Relaxed structures: MgZnMo2N4

One point defect at a time was put into MgZnMo2N4: N vacancy (next to 3 Mg and 3 Mo); Mo vacancy. The perfect cell has 32 atoms. Its lattice was held, and the atoms relaxed.

MgZnMo2N4 (P-3m1), relaxed in BEEF-vdW (VASP):
{"group": "P-3m1", "cell": {"a": 2.923, "c": 10.934}, "sites": [["Mg", "1a", 0, 0, 0], ["Mo", "2c", 0, 0, 0.2495], ["N", "2d", "1/3", "2/3", 0.632], ["N", "2d", "1/3", "2/3", 0.8712], ["Zn", "1b", 0, 0, 0.5]]}

A neutral N vacancy (next to 3 Mg and 3 Mo) in MgZnMo2N4 (P-3m1), 32-atom cell, spin-polarized, relaxed in r2SCAN (our DFT code):
{"group": "P3m1", "cell": {"a": 5.799, "c": 10.826}, "sites": [["Mg", "1b", "1/3", "2/3", 0.0011], ["Mg", "3d", 0.3406, 0.1703, 0.9988], ["Mo", "1b", "1/3", "2/3", 0.2492], ["Mo", "1b", "1/3", "2/3", 0.7507], ["Mo", "3d", 0.333, 0.1665, 0.7496], ["Mo", "3d", 0.3361, 0.1681, 0.251], ["N", "1a", 0, 0, 0.3683], ["N", "1c", "2/3", "1/3", 0.6303], ["N", "1c", "2/3", "1/3", 0.8702], ["N", "3d", 0.001, 0.5005, 0.3706], ["N", "3d", 0.1657, 0.3314, 0.8716], ["N", "3d", 0.1668, 0.3335, 0.6312], ["N", "3d", 0.5001, 0.0002, 0.1287], ["Zn", "1b", "1/3", "2/3", 0.4996], ["Zn", "3d", 0.3318, 0.1659, 0.4987]]}

A neutral N vacancy (next to 3 Mg and 3 Mo) in MgZnMo2N4 (P-3m1), 32-atom cell, spin-polarized, relaxed in PBEsol (our DFT code):
{"group": "P3m1", "cell": {"a": 5.773, "c": 10.808}, "sites": [["Mg", "1b", "1/3", "2/3", 0.0009], ["Mg", "3d", 0.3394, 0.1697, 0.9992], ["Mo", "1b", "1/3", "2/3", 0.2493], ["Mo", "1b", "1/3", "2/3", 0.7503], ["Mo", "3d", 0.3331, 0.1665, 0.7494], ["Mo", "3d", 0.3361, 0.168, 0.2512], ["N", "1a", 0, 0, 0.3677], ["N", "1c", "2/3", "1/3", 0.6306], ["N", "1c", "2/3", "1/3", 0.8695], ["N", "3d", 0.0004, 0.5002, 0.3702], ["N", "3d", 0.0004, 0.5002, 0.1296], ["N", "3d", 0.1658, 0.3315, 0.8706], ["N", "3d", 0.1668, 0.3335, 0.6314], ["Zn", "1b", "1/3", "2/3", 0.4999], ["Zn", "3d", 0.3315, 0.1658, 0.4989]]}

A neutral N vacancy (next to 3 Mg and 3 Mo) in MgZnMo2N4 (P-3m1), 32-atom cell, spin-polarized, relaxed in BEEF-vdW (VASP):
{"group": "P3m1", "cell": {"a": 5.846, "c": 10.934}, "sites": [["Mg", "1b", "1/3", "2/3", 0.0009], ["Mg", "3d", 0.3393, 0.1696, 0.999], ["Mo", "1b", "1/3", "2/3", 0.2483], ["Mo", "1b", "1/3", "2/3", 0.7514], ["Mo", "3d", 0.3331, 0.1665, 0.7505], ["Mo", "3d", 0.3361, 0.1681, 0.25], ["N", "1a", 0, 0, 0.3663], ["N", "1c", "2/3", "1/3", 0.6318], ["N", "1c", "2/3", "1/3", 0.8709], ["N", "3d", 0.0001, 0.5001, 0.128], ["N", "3d", 0.0008, 0.5004, 0.3689], ["N", "3d", 0.1657, 0.3314, 0.8721], ["N", "3d", 0.1667, 0.3334, 0.6328], ["Zn", "1b", "1/3", "2/3", 0.4998], ["Zn", "3d", 0.3313, 0.1656, 0.4989]]}

A neutral Mo vacancy in MgZnMo2N4 (P-3m1), 32-atom cell, spin-polarized, relaxed in r2SCAN (our DFT code):
{"group": "P3m1", "cell": {"a": 5.799, "c": 10.826}, "sites": [["Mg", "1a", 0, 0, 0.026], ["Mg", "3d", 0.0014, 0.5007, 0.9996], ["Mo", "1a", 0, 0, 0.7505], ["Mo", "3d", 0.0151, 0.5075, 0.2496], ["Mo", "3d", 0.5011, 0.0021, 0.7541], ["N", "1b", "1/3", "2/3", 0.637], ["N", "1b", "1/3", "2/3", 0.8729], ["N", "1c", "2/3", "1/3", 0.132], ["N", "1c", "2/3", "1/3", 0.3651], ["N", "3d", 0.1772, 0.3544, 0.1322], ["N", "3d", 0.1842, 0.3684, 0.3727], ["N", "3d", 0.3311, 0.1655, 0.8742], ["N", "3d", 0.3359, 0.1679, 0.6368], ["Zn", "1a", 0, 0, 0.3826], ["Zn", "3d", 0.002, 0.501, 0.5086]]}

A neutral Mo vacancy in MgZnMo2N4 (P-3m1), 32-atom cell, spin-polarized, relaxed in PBEsol (our DFT code):
{"group": "P3m1", "cell": {"a": 5.773, "c": 10.808}, "sites": [["Mg", "1a", 0, 0, 0.0255], ["Mg", "3d", 0.0012, 0.5006, 0.0003], ["Mo", "1a", 0, 0, 0.7503], ["Mo", "3d", 0.0133, 0.5066, 0.2503], ["Mo", "3d", 0.5011, 0.0021, 0.7541], ["N", "1b", "1/3", "2/3", 0.6381], ["N", "1b", "1/3", "2/3", 0.8724], ["N", "1c", "2/3", "1/3", 0.133], ["N", "1c", "2/3", "1/3", 0.3658], ["N", "3d", 0.1768, 0.3535, 0.1334], ["N", "3d", 0.1847, 0.3694, 0.3739], ["N", "3d", 0.3309, 0.1654, 0.8735], ["N", "3d", 0.3358, 0.1679, 0.6376], ["Zn", "1a", 0, 0, 0.3692], ["Zn", "3d", 0.0014, 0.5007, 0.5086]]}

A neutral Mo vacancy in MgZnMo2N4 (P-3m1), 32-atom cell, spin-polarized, relaxed in BEEF-vdW (VASP):
{"group": "P3m1", "cell": {"a": 5.846, "c": 10.934}, "sites": [["Mg", "1a", 0, 0, 0.0263], ["Mg", "3d", 0.0011, 0.5005, 0], ["Mo", "1a", 0, 0, 0.7518], ["Mo", "3d", 0.0146, 0.5073, 0.2486], ["Mo", "3d", 0.5012, 0.0023, 0.7554], ["N", "1b", "1/3", "2/3", 0.6397], ["N", "1b", "1/3", "2/3", 0.874], ["N", "1c", "2/3", "1/3", 0.1308], ["N", "1c", "2/3", "1/3", 0.3635], ["N", "3d", 0.1768, 0.3535, 0.1321], ["N", "3d", 0.1852, 0.3705, 0.372], ["N", "3d", 0.3309, 0.1655, 0.8752], ["N", "3d", 0.3357, 0.1678, 0.6393], ["Zn", "1a", 0, 0, 0.3695], ["Zn", "3d", 0.0024, 0.5012, 0.5087]]}
